Crystal record: CuZnP2O7 (C2/m)

CuZnP2O7 was built from CuZnP2O7 (C2) by rearranging the Cu and Zn atoms into a pattern of space group C2/m.

How was it computed?
The geometry is from r2SCAN (VASP, 520 eV cutoff) under symmetry constraints. Single-point runs followed with the hybrid HSE06 (VASP).

Computing times, on virtual CPUs of a shared AMD EPYC server
Method | k-points | One run
r2SCAN (VASP) | 5×5×5 | 12 min on 16 CPUs
HSE06 (VASP) | 3×3×3 | 1.7 h on 16 CPUs
One run is the wall time to compute the 22-atom cell from scratch, at fixed geometry with those k-points, plus any analysis of its bands, orbitals and charges, which differs between methods.

The formation energy's elemental references include orthorhombic P. Bulk CuZnP2O7 (C2/m order) was computed with parallel spins. At its relaxed geometry under PBEsol, one antiparallel start ends about 25 meV per magnetic atom lower, so the moment, gap and stability given are not the ground state's.

Where are the atoms?
data_CuZnP2O7
_symmetry_space_group_name_H-M 'C2/m'
_symmetry_Int_Tables_number 12
_cell_length_a 9.535
_cell_length_b 8.184
_cell_length_c 6.709
_cell_angle_alpha 90
_cell_angle_beta 114.69
_cell_angle_gamma 90
loop_
_atom_site_label
_atom_site_fract_x
_atom_site_fract_y
_atom_site_fract_z
O1 0.7432 0 0.2526
O2 0.3555 0 0.4644
O3 0.1393 0 0.0125
O4 0.3876 0.154 0.098
O5 0.1124 0.1536 0.3978
P1 0.2038 0 0.4904
P2 0.7038 0 0.0016
Cu1 0 0.1889 0
Zn1 0 0.3094 0.5

What is known of its stability?
At 0 K, the machine-learned potential SevenNet-l3i5 finds it unstable, with imaginary vibration at the zone centre (down to 51i cm⁻¹). In r2SCAN another ordering, of space group C2/c, lies 3 meV/atom lower.

What does the calculation predict?
Property | Method and value
Band gap (eV) | r2SCAN gives 0.73, HSE06 gives 3.35
Formation energy (eV/atom) | r2SCAN gives −2.033
Spin moment per atom (μB) | r2SCAN gives 0.09, HSE06 gives 0.09
Volume per atom (Å³) | r2SCAN gives 10.81

In r2SCAN the valence edge is mainly Cu d and O p; the conduction edge is mainly Cu d. PBEsol+DMFT in the program w2dynamics has no result, as its Monte Carlo chains kept copper's hole in too low an orbital.